Relaxed structures: SiS2

In SiS2, one Si atom in 12 was replaced by Li or Mg. All runs used one cell of 36 atoms, in which the atoms and the lattice relaxed.

Mg substituting for Si in SiS2 (Ibam), 1 in 12, spin-polarized, relaxed in r2SCAN+D3(BJ):
36
Lattice="-2.6512 4.9614 8.3831 2.6512 -4.9614 8.3831 10.5687 -0.0227 0" pbc="T T T"
Si 5.284 -0.011 1.333
Si 0 0 1.366
S 9.334 -1.229 2.537
S 1.235 1.207 2.537
S 4.132 -1.143 2.738
S 6.437 1.12 2.738
Si 5.284 -0.011 4.135
Mg 0 0 4.242
S 6.464 -1.116 5.532
S 4.105 1.093 5.532
S 1.237 -1.196 5.951
S 9.331 1.173 5.951
Si 5.284 -0.011 6.941
Si 0 0 7.129
S 6.776 -3.847 8.323
S 12.072 -3.827 8.345
S 4.16 -1.171 8.327
S 6.409 1.149 8.327
S -1.503 3.804 8.345
S 3.793 3.825 8.323
S 9.414 -1.174 8.541
S 1.154 1.151 8.541
Si 5.284 -0.011 9.723
Si 0 0 9.895
S 6.461 -1.118 11.123
S 4.107 1.095 11.123
S 1.138 -1.168 11.268
S 9.431 1.145 11.268
Si 5.284 -0.011 12.514
Si 0 0 12.634
S 4.166 -1.178 13.914
S 6.403 1.156 13.914
S 9.395 -1.153 13.999
S 1.174 1.131 13.999
Si 5.284 -0.011 15.31
Si 0 0 15.374

Mg substituting for Si in SiS2 (Ibam), 1 in 12, spin-polarized, relaxed in rVV10:
36
Lattice="-2.6436 4.9187 8.4992 2.6436 -4.9187 8.4992 10.5369 -0.0233 0" pbc="T T T"
Si 5.268 -0.012 1.347
Si 0 0 1.399
S 9.288 -1.24 2.584
S 1.249 1.216 2.584
S 4.102 -1.153 2.771
S 6.434 1.13 2.771
Si 5.268 -0.012 4.189
Mg 0 0 4.304
S 6.466 -1.121 5.604
S 4.071 1.098 5.604
S 1.248 -1.209 6.027
S 9.289 1.185 6.027
Si 5.268 -0.012 7.035
Si 0 0 7.22
S 6.732 -3.801 8.434
S 4.133 -1.185 8.439
S 6.404 1.161 8.439
S 3.805 3.778 8.434
S 12.023 -3.773 8.468
S -1.486 3.75 8.468
S 9.366 -1.179 8.661
S 1.171 1.156 8.661
Si 5.268 -0.012 9.855
Si 0 0 10.031
S 6.467 -1.12 11.274
S 4.07 1.097 11.274
S 1.146 -1.182 11.428
S 9.391 1.159 11.428
Si 5.268 -0.012 12.684
Si 0 0 12.813
S 4.141 -1.194 14.102
S 6.396 1.171 14.102
S 9.344 -1.156 14.197
S 1.193 1.133 14.197
Si 5.268 -0.012 15.517
Si 0 0 15.595
